Relaxed structures: La2Ag4TlCd

Shear strain was applied to La2Ag4TlCd between [001] and [110]. The strain is the decrease of the right angle between them, in hundredths of a radian. Indices refer to the conventional cell of the ordered crystal (P4/mmm). On the cubic axes of the simpler crystal in which Tl and Cd aren't told apart, [001] is of the type <100> and [110] is of the type <100>. Only the atoms relaxed in the strained cells.

La2Ag4TlCd (P4/mmm), unstable to distortion according to a learned potential, relaxed in r2SCAN:
{"group": "P4/mmm", "cell": {"a": 5.094, "c": 7.265}, "sites": [["Ag", "4i", 0, 0.5, 0.2584], ["Cd", "1d", 0.5, 0.5, 0.5], ["La", "1b", 0, 0, 0.5], ["La", "1c", 0.5, 0.5, 0], ["Tl", "1a", 0, 0, 0]]}

La2Ag4TlCd (P4/mmm), +1.8% shear strain between [001] and [110], relaxed in r2SCAN:
{"group": "C2/m", "cell": {"a": 7.205, "b": 7.205, "c": 7.264, "beta": 91.03}, "sites": [["Ag", "8j", 0.2495, 0.2544, 0.7416], ["Cd", "2d", 0, 0.5, 0.5], ["La", "2b", 0, 0.5, 0], ["La", "2c", 0, 0, 0.5], ["Tl", "2a", 0, 0, 0]]}

La2Ag4TlCd (P4/mmm), +1.8% shear strain between [001] and [110], relaxed in PBE:
{"group": "C2/m", "cell": {"a": 7.268, "b": 7.268, "c": 7.317, "beta": 91.03}, "sites": [["Ag", "8j", 0.2496, 0.2541, 0.7417], ["Cd", "2d", 0, 0.5, 0.5], ["La", "2b", 0, 0.5, 0], ["La", "2c", 0, 0, 0.5], ["Tl", "2a", 0, 0, 0]]}

La2Ag4TlCd (P4/mmm), +3.6% shear strain between [001] and [110], relaxed in r2SCAN:
{"group": "C2/m", "cell": {"a": 7.206, "b": 7.205, "c": 7.265, "beta": 92.06}, "sites": [["Ag", "8j", 0.2491, 0.2589, 0.7417], ["Cd", "2d", 0, 0.5, 0.5], ["La", "2b", 0, 0.5, 0], ["La", "2c", 0, 0, 0.5], ["Tl", "2a", 0, 0, 0]]}

La2Ag4TlCd (P4/mmm), +3.6% shear strain between [001] and [110], relaxed in PBE:
{"group": "C2/m", "cell": {"a": 7.269, "b": 7.268, "c": 7.317, "beta": 92.06}, "sites": [["Ag", "8j", 0.2492, 0.2581, 0.7418], ["Cd", "2d", 0, 0.5, 0.5], ["La", "2b", 0, 0.5, 0], ["La", "2c", 0, 0, 0.5], ["Tl", "2a", 0, 0, 0]]}

La2Ag4TlCd (P4/mmm), +5.4% shear strain between [001] and [110], relaxed in r2SCAN:
{"group": "C2/m", "cell": {"a": 7.208, "b": 7.205, "c": 7.267, "beta": 93.09}, "sites": [["Ag", "8j", 0.2487, 0.2631, 0.7417], ["Cd", "2d", 0, 0.5, 0.5], ["La", "2b", 0, 0.5, 0], ["La", "2c", 0, 0, 0.5], ["Tl", "2a", 0, 0, 0]]}

La2Ag4TlCd (P4/mmm), +5.4% shear strain between [001] and [110], relaxed in PBE:
{"group": "C2/m", "cell": {"a": 7.271, "b": 7.268, "c": 7.319, "beta": 93.09}, "sites": [["Ag", "8j", 0.2489, 0.262, 0.7419], ["Cd", "2d", 0, 0.5, 0.5], ["La", "2b", 0, 0.5, 0], ["La", "2c", 0, 0, 0.5], ["Tl", "2a", 0, 0, 0]]}
